Relaxed structures: Co4Al3Si

Shear strain was applied to Co4Al3Si between [1-100] and [0001]. The strain is the decrease of the right angle between them, in hundredths of a radian. Indices refer to the conventional cell of the ordered crystal (R3). On the cubic axes of the simpler crystal in which Si and Al aren't told apart, [0001] is of the type <111> and [1-100] is of the type <211>. Only the atoms relaxed in the strained cells.

Co4Al3Si (R3), relaxed in r2SCAN+rVV10:
{"group": "R3", "cell": {"a": 6.399, "c": 7.685}, "sites": [["Al", "9b", 0.1077, 0.3985, 0.8003], ["Co", "3a", 0, 0, 0.8855], ["Co", "9b", 0.0276, 0.7674, 0.3737], ["Si", "3a", 0, 0, 0.5925]]}

Co4Al3Si (R3), relaxed in HSE06:
{"group": "R3", "cell": {"a": 6.382, "c": 7.699}, "sites": [["Al", "9b", 0.1088, 0.3984, 0.8007], ["Co", "3a", 0, 0, 0.8831], ["Co", "9b", 0.0256, 0.77, 0.3743], ["Si", "3a", 0, 0, 0.5918]]}

Co4Al3Si (R3), +1.8% shear strain between [1-100] and [0001], relaxed in r2SCAN:
8
Lattice="1.8744 2.5826 -3.2067 -3.6797 2.5326 0 1.8744 2.5826 3.2067" pbc="T T T"
Al -2.049 4.09 -1.621
Co 0.195 4.816 -1.579
Al 2.492 4.126 -0.996
Co 0.013 0.883 -0.006
Si 0.027 3.138 0.001
Co -1.405 4.817 0.662
Co 1.328 4.827 0.921
Al -0.324 4.093 2.618

Co4Al3Si (R3), +1.8% shear strain between [1-100] and [0001], relaxed in PBEsol:
8
Lattice="1.8745 2.5789 -3.2068 -3.6798 2.5289 0 1.8745 2.5789 3.2068" pbc="T T T"
Al -2.049 4.084 -1.62
Co 0.2 4.81 -1.583
Al 2.491 4.12 -0.997
Co 0.014 0.879 -0.006
Si 0.026 3.135 0.001
Co -1.411 4.812 0.66
Co 1.329 4.82 0.928
Al -0.324 4.087 2.618

Co4Al3Si (R3), +1.8% shear strain between [1-100] and [0001], relaxed in r2SCAN+rVV10:
8
Lattice="1.8704 2.5782 -3.1997 -3.6717 2.5282 0 1.8704 2.5782 3.1997" pbc="T T T"
Al -2.045 4.083 -1.617
Co 0.195 4.809 -1.577
Al 2.486 4.119 -0.994
Co 0.013 0.88 -0.005
Si 0.027 3.132 0.001
Co -1.403 4.81 0.66
Co 1.326 4.819 0.92
Al -0.323 4.086 2.612

Co4Al3Si (R3), +1.8% shear strain between [1-100] and [0001], relaxed in HSE06:
8
Lattice="1.8648 2.5841 -3.1902 -3.6608 2.534 0 1.8648 2.5841 3.1902" pbc="T T T"
Al -2.044 4.087 -1.617
Co 0.181 4.82 -1.549
Al 2.482 4.127 -0.997
Co 0.017 0.9 -0.009
Si 0.028 3.144 0
Co -1.374 4.819 0.658
Co 1.307 4.819 0.9
Al -0.322 4.092 2.614

Co4Al3Si (R3), +3.6% shear strain between [1-100] and [0001], relaxed in r2SCAN:
8
Lattice="1.8975 2.5993 -3.2067 -3.6566 2.4992 0 1.8975 2.5993 3.2067" pbc="T T T"
Al -2.012 4.078 -1.619
Co 0.238 4.811 -1.579
Al 2.535 4.15 -0.996
Co 0.027 0.884 -0.011
Si 0.053 3.137 0.002
Co -1.365 4.814 0.666
Co 1.363 4.833 0.92
Al -0.286 4.084 2.617

Co4Al3Si (R3), +3.6% shear strain between [1-100] and [0001], relaxed in PBEsol:
8
Lattice="1.8976 2.5956 -3.2068 -3.6568 2.4956 0 1.8976 2.5956 3.2068" pbc="T T T"
Al -2.011 4.073 -1.618
Co 0.244 4.805 -1.583
Al 2.534 4.143 -0.997
Co 0.027 0.879 -0.012
Si 0.052 3.134 0.002
Co -1.37 4.81 0.665
Co 1.363 4.825 0.927
Al -0.286 4.077 2.617

Co4Al3Si (R3), +3.6% shear strain between [1-100] and [0001], relaxed in r2SCAN+rVV10:
8
Lattice="1.8934 2.5949 -3.1997 -3.6487 2.4949 0 1.8934 2.5949 3.1997" pbc="T T T"
Al -2.007 4.071 -1.615
Co 0.238 4.804 -1.576
Al 2.529 4.143 -0.994
Co 0.027 0.881 -0.011
Si 0.053 3.131 0.002
Co -1.363 4.807 0.664
Co 1.361 4.826 0.919
Al -0.285 4.077 2.61

Co4Al3Si (R3), +3.6% shear strain between [1-100] and [0001], relaxed in HSE06:
8
Lattice="1.8878 2.6008 -3.1902 -3.6379 2.5006 0 1.8878 2.6008 3.1902" pbc="T T T"
Al -2.005 4.075 -1.617
Co 0.223 4.819 -1.549
Al 2.521 4.151 -0.998
Co 0.034 0.899 -0.017
Si 0.053 3.142 0.001
Co -1.338 4.816 0.663
Co 1.343 4.822 0.902
Al -0.282 4.085 2.615

Co4Al3Si (R3), +5.4% shear strain between [1-100] and [0001], relaxed in r2SCAN:
8
Lattice="1.9205 2.616 -3.2067 -3.6336 2.4658 0 1.9205 2.616 3.2067" pbc="T T T"
Al -1.975 4.068 -1.617
Co 0.282 4.804 -1.578
Al 2.578 4.173 -0.996
Co 0.041 0.885 -0.017
Si 0.079 3.136 0.004
Co -1.324 4.812 0.67
Co 1.397 4.839 0.919
Al -0.248 4.074 2.615

Co4Al3Si (R3), +5.4% shear strain between [1-100] and [0001], relaxed in PBEsol:
8
Lattice="1.9206 2.6123 -3.2068 -3.6337 2.4623 0 1.9206 2.6123 3.2068" pbc="T T T"
Al -1.974 4.064 -1.616
Co 0.288 4.797 -1.582
Al 2.578 4.167 -0.997
Co 0.042 0.881 -0.019
Si 0.076 3.133 0.003
Co -1.329 4.809 0.669
Co 1.396 4.83 0.925
Al -0.248 4.067 2.616

Co4Al3Si (R3), +5.4% shear strain between [1-100] and [0001], relaxed in r2SCAN+rVV10:
8
Lattice="1.9164 2.6115 -3.1997 -3.6257 2.4616 0 1.9164 2.6115 3.1997" pbc="T T T"
Al -1.97 4.062 -1.613
Co 0.282 4.797 -1.575
Al 2.573 4.166 -0.993
Co 0.041 0.882 -0.017
Si 0.078 3.13 0.004
Co -1.322 4.804 0.668
Co 1.394 4.832 0.918
Al -0.247 4.067 2.609

Co4Al3Si (R3), +5.4% shear strain between [1-100] and [0001], relaxed in HSE06:
8
Lattice="1.9107 2.6175 -3.1902 -3.6149 2.4672 0 1.9107 2.6175 3.1902" pbc="T T T"
Al -1.967 4.063 -1.616
Co 0.265 4.816 -1.551
Al 2.562 4.174 -0.997
Co 0.05 0.9 -0.022
Si 0.08 3.142 0.002
Co -1.301 4.811 0.667
Co 1.38 4.827 0.903
Al -0.243 4.077 2.613
